Relaxed structures: ScNi2

In ScNi2, one Sc atom in 8 was replaced by Mg, Y or Hf. All runs used one cell of 24 atoms, in which the atoms and the lattice relaxed.

Mg substituting for Sc in ScNi2 (Fd-3m), 1 in 8, relaxed in r2SCAN (VASP):
{"group": "P-43m", "cell": {"a": 6.841}, "sites": [["Mg", "1b", 0.5, 0.5, 0.5], ["Ni", "4e", 0.1245, 0.1245, 0.8755], ["Ni", "12i", 0.1244, 0.374, 0.626], ["Sc", "3d", 0, 0, 0.5], ["Sc", "4e", 0.2553, 0.2553, 0.2553]]}

Mg substituting for Sc in ScNi2 (Fd-3m), 1 in 8, relaxed in PBEsol (VASP):
{"group": "P-43m", "cell": {"a": 6.802}, "sites": [["Mg", "1b", 0.5, 0.5, 0.5], ["Ni", "4e", 0.1246, 0.1246, 0.8754], ["Ni", "12i", 0.1242, 0.374, 0.626], ["Sc", "3d", 0, 0, 0.5], ["Sc", "4e", 0.2548, 0.2548, 0.2548]]}

Y substituting for Sc in ScNi2 (Fd-3m), 1 in 8, relaxed in r2SCAN (VASP):
{"group": "P-43m", "cell": {"a": 6.89}, "sites": [["Ni", "4e", 0.1247, 0.1247, 0.8753], ["Ni", "12i", 0.1208, 0.3731, 0.6269], ["Sc", "3d", 0, 0, 0.5], ["Sc", "4e", 0.2457, 0.2457, 0.2457], ["Y", "1b", 0.5, 0.5, 0.5]]}

Y substituting for Sc in ScNi2 (Fd-3m), 1 in 8, relaxed in PBEsol (VASP):
{"group": "P-43m", "cell": {"a": 6.846}, "sites": [["Ni", "4e", 0.1247, 0.1247, 0.8753], ["Ni", "12i", 0.1212, 0.3732, 0.6268], ["Sc", "3d", 0, 0, 0.5], ["Sc", "4e", 0.2459, 0.2459, 0.2459], ["Y", "1b", 0.5, 0.5, 0.5]]}

Hf substituting for Sc in ScNi2 (Fd-3m), 1 in 8, relaxed in r2SCAN (VASP):
{"group": "P-43m", "cell": {"a": 6.853}, "sites": [["Hf", "1b", 0.5, 0.5, 0.5], ["Ni", "4e", 0.1253, 0.1253, 0.8747], ["Ni", "12i", 0.1276, 0.3766, 0.6234], ["Sc", "3d", 0, 0, 0.5], ["Sc", "4e", 0.2474, 0.2474, 0.2474]]}
